Relaxed structures: Fe3Ir2PdNi6

In Fe3Ir2PdNi6, every Fe atom was replaced by Mn, Ru or Pt. Each began in the structure of Fe3Ir2PdNi6, and the atoms and the lattice relaxed within its symmetry.

Mn3Ir2PdNi6 (Pmm2), spin-polarized, relaxed in HSE06 (doubtful):
{"group": "Pmm2", "cell": {"a": 3.752, "b": 3.78, "c": 10.971}, "sites": [["Ir", "1c", 0.5, 0, 0.8354], ["Ir", "1d", 0.5, 0.5, 0.0028], ["Mn", "1a", 0, 0, 0.0116], ["Mn", "1a", 0, 0, 0.3235], ["Mn", "1a", 0, 0, 0.6685], ["Ni", "1b", 0, 0.5, 0.1688], ["Ni", "1b", 0, 0.5, 0.495], ["Ni", "1b", 0, 0.5, 0.8337], ["Ni", "1c", 0.5, 0, 0.1714], ["Ni", "1d", 0.5, 0.5, 0.3274], ["Ni", "1d", 0.5, 0.5, 0.6659], ["Pd", "1c", 0.5, 0, 0.4961]]}

Ru3Ir2PdNi6 (Pmm2), relaxed in HSE06:
{"group": "Pmm2", "cell": {"a": 3.617, "b": 3.701, "c": 10.933}, "sites": [["Ir", "1b", 0, 0.5, 0.1682], ["Ir", "1d", 0.5, 0.5, 0.9917], ["Ni", "1b", 0, 0.5, 0.8274], ["Ni", "1c", 0.5, 0, 0.164], ["Ni", "1c", 0.5, 0, 0.4994], ["Ni", "1c", 0.5, 0, 0.8329], ["Ni", "1d", 0.5, 0.5, 0.3335], ["Ni", "1d", 0.5, 0.5, 0.6763], ["Pd", "1b", 0, 0.5, 0.5065], ["Ru", "1a", 0, 0, 0.3312], ["Ru", "1a", 0, 0, 0.6755], ["Ru", "1a", 0, 0, 0.9934]]}

Ru3Ir2PdNi6 (Pmm2), held on the lattice of Fe3Ir2PdNi6, relaxed in PBEsol:
{"group": "Pmm2", "cell": {"a": 3.587, "b": 3.615, "c": 10.819}, "sites": [["Ir", "1c", 0.5, 0, 0.8313], ["Ir", "1d", 0.5, 0.5, 0.0065], ["Ni", "1b", 0, 0.5, 0.1698], ["Ni", "1b", 0, 0.5, 0.4984], ["Ni", "1b", 0, 0.5, 0.8339], ["Ni", "1c", 0.5, 0, 0.1731], ["Ni", "1d", 0.5, 0.5, 0.3274], ["Ni", "1d", 0.5, 0.5, 0.6647], ["Pd", "1c", 0.5, 0, 0.4945], ["Ru", "1a", 0, 0, 0.0077], ["Ru", "1a", 0, 0, 0.3262], ["Ru", "1a", 0, 0, 0.6667]]}

Ru3Ir2PdNi6 (Pmm2), held on the lattice of Fe3Ir2PdNi6, relaxed in HSE06:
{"group": "Pmm2", "cell": {"a": 3.615, "b": 3.715, "c": 10.995}, "sites": [["Ir", "1c", 0.5, 0, 0.8321], ["Ir", "1d", 0.5, 0.5, 0.0065], ["Ni", "1b", 0, 0.5, 0.167], ["Ni", "1b", 0, 0.5, 0.5003], ["Ni", "1b", 0, 0.5, 0.8358], ["Ni", "1c", 0.5, 0, 0.1721], ["Ni", "1d", 0.5, 0.5, 0.3242], ["Ni", "1d", 0.5, 0.5, 0.6675], ["Pd", "1c", 0.5, 0, 0.4943], ["Ru", "1a", 0, 0, 0.007], ["Ru", "1a", 0, 0, 0.3239], ["Ru", "1a", 0, 0, 0.6693]]}
